Crystal record: AgAuSn (I4mm)

This crystal was built from AgInSn (Fmm2; itself made from In by substitution) by replacing In by Au.

How was it computed?
Structure relaxed by PBEsol in the program VASP. Relaxed separately: the machine-learned potential MACE-MPA-0.

Computing times, on virtual CPUs of a shared server
Method | k-points | One run
PBEsol (VASP) | 11×11×11 | 2.2 min on 1 CPU
MACE-MPA-0 | n/a | under 1 s on 1 CPU
One run is the wall time to compute the 3-atom cell from scratch, at fixed geometry with those k-points, plus any analysis of its bands, orbitals and charges, which differs between methods.

The cell's proportions changed by 66% as it relaxed. The density of states is a broadened average over interpolated bands, and can be 20% or more from the value at the Fermi level itself. The Fermi velocity is from interpolated bands, which at times puts it 10 to 20% too low.

What does the calculation predict?
Formation energy (eV/atom): PBEsol gives −0.089, MACE-MPA-0 gives −0.060
Volume per atom (Å³): PBEsol gives 19.27, MACE-MPA-0 gives 20.60
Bulk modulus (GPa): MACE-MPA-0 gives 72
Density of states at E_F (states/eV per atom): PBEsol gives 0.27
Mean Fermi velocity (10⁵ m/s): PBEsol gives 10.8

It has no band gap in PBEsol.

What is known of its stability?
At 0 K, MACE-MPA-0 finds no imaginary vibration in a supercell of 24 atoms.

Where are the atoms?
The crystal is tetragonal (I4mm). Its primitive cell in POSCAR format:
AgAuSn
1.0
2.5981 2.5981 0
-2.5981 2.5981 0
2.5981 0 4.2813
Ag Au Sn
1 1 1
Direct
0.9966 0.0034 0.0068
0.3342 0.6658 0.3315
0.6692 0.3308 0.6616